Relaxed structures: Ga5Al3As4Sb4

The amount of Hg in Ga5Al3As4Sb4 was varied, by putting it in place of one Ga atom (site 4 of 5) in cells of 32 and 16 atoms. In each cell the atoms and the lattice relaxed.

Hg substituting for Ga (site 4 of 5) in Ga5Al3As4Sb4 (Cm), 10% Hg, relaxed in r2SCAN:
32
Lattice="0.6521 -4.1488 -7.242 -0.6493 -4.1645 7.2513 -13.833 2.083 0.012" pbc="T T T"
Sb -12.312 -2.072 -4.725
Al -9.692 -2.067 -4.504
Sb -2.171 -2.149 -3.894
Al -13.39 -4.126 -3.498
Al -13.376 -0.013 -3.494
Sb -5.92 -4.152 -2.935
Ga -3.32 -4.153 -2.681
As -9.379 -2.093 -1.98
Ga -6.94 -6.214 -1.664
Ga -6.932 -2.089 -1.661
As -12.83 -4.153 -1.092
As -12.793 0.005 -1.088
Ga -10.354 -4.149 -0.895
Ga -10.297 0.002 -0.894
Sb -2.562 -4.153 -0.202
Sb -2.518 -0.002 -0.218
Ga -13.725 -2.071 -0.033
As -6.164 -6.233 0.693
As -6.157 -2.078 0.691
Ga -3.673 -6.259 0.884
Ga -3.673 -2.047 0.881
As -9.605 -4.149 1.519
As -9.572 -0.005 1.547
Al -7.149 -4.151 1.677
Al -7.111 -0.003 1.689
Sb -13.036 -2.076 2.52
Al -10.39 -2.079 2.74
Sb -2.83 -2.01 3.346
Sb -6.753 -4.161 4.289
Hg -4.081 -4.157 4.474
As -10.045 -2.062 5.262
Ga -14.362 -2.085 7.239

Hg substituting for Ga (site 4 of 5) in Ga5Al3As4Sb4 (Cm), 10% Hg, relaxed in PBEsol:
32
Lattice="0.6521 -4.1393 -7.2258 -0.65 -4.149 7.2317 -13.7924 2.0757 0.0171" pbc="T T T"
Sb -12.265 -2.067 -4.71
Al -9.646 -2.061 -4.486
Sb -2.166 -2.145 -3.885
Al -13.35 -4.114 -3.486
Al -13.337 -0.018 -3.478
Sb -5.91 -4.141 -2.926
Ga -3.316 -4.142 -2.669
As -9.354 -2.088 -1.969
Ga -6.923 -6.195 -1.651
Ga -6.915 -2.087 -1.646
As -12.8 -4.142 -1.081
As -12.757 0.004 -1.076
Ga -10.332 -4.138 -0.895
Ga -10.269 0.001 -0.89
Sb -2.549 -4.141 -0.198
Sb -2.508 -0.001 -0.242
Ga -13.684 -2.065 -0.026
As -6.137 -6.215 0.694
As -6.13 -2.071 0.694
Ga -3.657 -6.247 0.877
Ga -3.658 -2.035 0.872
As -9.579 -4.135 1.508
As -9.547 -0.005 1.541
Al -7.126 -4.139 1.67
Al -7.09 -0.002 1.687
Sb -12.994 -2.071 2.519
Al -10.351 -2.074 2.741
Sb -2.825 -2 3.336
Sb -6.747 -4.147 4.28
Hg -4.08 -4.144 4.44
As -10.02 -2.054 5.256
Ga -14.324 -2.078 7.228

Hg substituting for Ga (site 4 of 5) in Ga5Al3As4Sb4 (Cm), 20% Hg, relaxed in r2SCAN:
16
Lattice="0 4.1649 0 0.6401 0 -7.2133 -13.9762 -2.0824 -0.0192" pbc="T T T"
As -5.589 2.082 -6.541
Ga -3.096 2.082 -6.372
As -9.036 0 -5.72
Al -6.572 0 -5.56
Sb -12.433 2.082 -4.736
Al -9.801 2.082 -4.508
Sb -2.13 2.082 -3.928
Al -13.485 0 -3.533
Sb -6.16 0 -2.947
Hg -3.479 0 -2.736
As -9.513 2.082 -1.986
Ga -7.061 2.082 -1.671
As -12.95 0 -1.119
Ga -10.455 0 -0.916
Sb -2.53 0 -0.163
Ga -13.842 2.082 -0.042

Hg substituting for Ga (site 4 of 5) in Ga5Al3As4Sb4 (Cm), 20% Hg, relaxed in PBEsol:
16
Lattice="0 4.1563 0 0.636 0 -7.1904 -13.9221 -2.0782 -0.0222" pbc="T T T"
As -5.56 2.078 -6.522
Ga -3.08 2.078 -6.354
As -9.005 0 -5.712
Al -6.545 0 -5.549
Sb -12.381 2.078 -4.721
Al -9.749 2.078 -4.493
Sb -2.133 2.078 -3.912
Al -13.438 0 -3.524
Sb -6.139 0 -2.94
Hg -3.464 0 -2.731
As -9.481 2.078 -1.977
Ga -7.033 2.078 -1.663
As -12.909 0 -1.112
Ga -10.424 0 -0.919
Sb -2.519 0 -0.173
Ga -13.79 2.078 -0.04
